Crystal record: CaZn3S3Se (P3m1)

This crystal was derived from MgZn3S3Se (P3m1; itself made from ZnS by substitution) by replacing Mg by Ca.

Structure relaxed by PBEsol in the program GPAW. Also run on that structure: the hybrid HSEsol (VASP). Relaxed separately: the machine-learned potential PET-OMat-S.

Computing times, on virtual CPUs of a shared server
Method | k-points | One run
PBEsol (GPAW) | 7×7×2 | 5.6 min on 2 CPUs
HSEsol (VASP) | 4×4×1 | not given
PET-OMat-S | n/a | under 1 s on 1 CPU
One run is the wall time to compute the 8-atom cell from scratch, at fixed geometry with those k-points, plus any analysis of its bands, orbitals and charges, which differs between methods.

A machine-learned potential finds that this structure, once disturbed, distorts and gains at least 38 meV per atom. The formation energy's elemental references include the S8 molecule.

The crystal is trigonal (P3m1). Its primitive cell in extended XYZ format, in Å:
8
Lattice="3.9429 0 0 -1.9714 3.4146 0 0 0 13.3317" pbc="T T T"
Ca 0 0 9.945
S 1.971 1.138 2.682
S 0 0 5.708
S 1.971 1.138 8.713
Zn 1.971 1.138 0.365
Zn 0 0 3.379
Zn 1.971 1.138 6.4
Se 0 0 12.802

Ca has 3 S at 2.59 and 1 Se at 2.86 Å.

Band gap (eV): PBEsol gives 1.66, HSEsol gives 2.74
Formation energy (eV/atom): PBEsol gives −0.986, PET-OMat-S gives −0.998
Volume per atom (Å³): PBEsol gives 22.44, PET-OMat-S gives 23.57
Harmonic-mean electron mass (m_e): PBEsol gives 0.169
Harmonic-mean hole mass (m_e): PBEsol gives 0.47
Highest TO phonon at Γ (cm⁻¹): PBEsol gives 364, PET-OMat-S gives 349

In PBEsol the gap is nearly direct; the valence edge is mainly Se p; the conduction edge is mainly Zn s and S s.

At 0 K, PBEsol finds a vibration that is very soft or unstable.